Relaxed structures: ZrSe2

In ZrSe2, one Se atom in 16 (4-fold site) was replaced by S or Cl. All runs used one cell of 24 atoms, in which the atoms and the lattice relaxed.

S substituting for Se (4-fold site) in ZrSe2 (Pca21), 1 in 16, relaxed in r2SCAN (VASP):
24
Lattice="-0.0107 6.4191 6.4759 -0.0097 -6.3861 6.4431 6.712 -6.4031 -0.027" pbc="T T T"
Se 0.775 -0.551 0.803
Zr 2.931 -1.801 1.516
Zr 6.328 -4.605 1.561
Se 5.048 -2.753 3.14
Se 1.691 -3.626 3.155
Se 5.948 -5.831 4.044
Se 2.556 -0.522 4.021
Zr 3.767 -4.59 4.759
Zr 0.41 -1.788 4.786
Se 5.001 -9.174 6.354
Se 1.661 -3.632 6.4
Se 5.004 -2.746 6.375
Se 1.636 2.761 6.377
Se 4.123 -5.846 7.261
Se 0.769 -0.537 7.291
Se 4.137 0.566 7.28
Zr 6.277 -4.602 7.988
Zr 2.921 -1.796 8.036
S 1.682 -3.534 9.614
Se 5.048 -2.734 9.602
Se 5.897 -5.83 10.491
Se 2.573 -0.519 10.521
Zr 3.705 -4.558 11.174
Zr 0.411 -1.793 11.19

S substituting for Se (4-fold site) in ZrSe2 (Pca21), 1 in 16, relaxed in PBEsol (VASP):
24
Lattice="-0.012 6.3325 6.3776 -0.0118 -6.289 6.3344 6.6551 -6.3109 -0.0339" pbc="T T T"
Se 0.737 -0.552 0.803
Zr 6.267 -4.519 1.524
Zr 2.886 -1.795 1.471
Se 1.669 -3.616 3.1
Se 4.998 -2.663 3.08
Se 5.927 -5.733 3.996
Se 2.559 -0.521 3.964
Zr 3.751 -4.507 4.66
Zr 0.425 -1.774 4.701
Se 4.956 -9 6.239
Se 1.656 -3.62 6.294
Se 4.957 -2.657 6.264
Se 1.619 2.677 6.273
Se 4.058 -5.751 7.158
Se 0.734 -0.535 7.194
Se 4.078 0.576 7.176
Zr 6.203 -4.514 7.837
Zr 2.883 -1.775 7.893
Se 5.012 -2.637 9.44
S 1.662 -3.508 9.456
Se 5.865 -5.727 10.335
Se 2.579 -0.515 10.376
Zr 3.68 -4.465 10.966
Zr 0.416 -1.77 10.995

Cl substituting for Se (4-fold site) in ZrSe2 (Pca21), 1 in 16, spin-polarized, relaxed in r2SCAN (VASP):
24
Lattice="-0.0113 6.4166 6.4962 0.0227 -6.3888 6.4681 6.7492 -6.4205 -0.0082" pbc="T T T"
Se 0.777 -0.553 0.825
Zr 6.287 -4.673 1.543
Zr 2.976 -1.814 1.557
Se 1.708 -3.631 3.181
Se 5.122 -2.772 3.164
Se 5.986 -5.846 4.035
Se 2.571 -0.51 4.03
Zr 3.788 -4.602 4.788
Zr 0.415 -1.799 4.819
Se 5.052 -9.184 6.403
Se 5.016 -2.759 6.413
Se 1.658 2.765 6.387
Se 1.686 -3.627 6.455
Se 4.176 -5.866 7.284
Se 0.789 -0.535 7.317
Se 4.133 0.536 7.262
Zr 6.341 -4.601 8.019
Zr 2.984 -1.75 8.041
Cl 1.753 -3.571 9.642
Se 5.08 -2.765 9.649
Se 5.982 -5.86 10.548
Se 2.597 -0.545 10.537
Zr 3.83 -4.616 11.266
Zr 0.403 -1.731 11.34

Cl substituting for Se (4-fold site) in ZrSe2 (Pca21), 1 in 16, spin-polarized, relaxed in PBEsol (VASP) (doubtful):
24
Lattice="-0.0087 6.3225 6.4192 0.0163 -6.2528 6.3496 6.6911 -6.3004 -0.0309" pbc="T T T"
Se 0.743 -0.563 0.826
Zr 6.221 -4.564 1.479
Zr 2.929 -1.804 1.524
Se 1.668 -3.604 3.128
Se 5.087 -2.653 3.08
Se 5.958 -5.711 3.973
Se 2.573 -0.502 3.989
Zr 3.767 -4.473 4.674
Zr 0.426 -1.768 4.745
Se 4.994 -8.942 6.258
Se 4.966 -2.636 6.283
Se 1.659 2.673 6.305
Se 1.69 -3.595 6.351
Se 4.111 -5.725 7.182
Se 0.755 -0.518 7.244
Se 4.081 0.563 7.156
Zr 6.262 -4.471 7.866
Zr 2.944 -1.714 7.908
Cl 1.723 -3.488 9.491
Se 5.055 -2.612 9.473
Se 5.941 -5.709 10.395
Se 2.603 -0.51 10.411
Zr 3.796 -4.454 11.038
Zr 0.418 -1.705 11.142
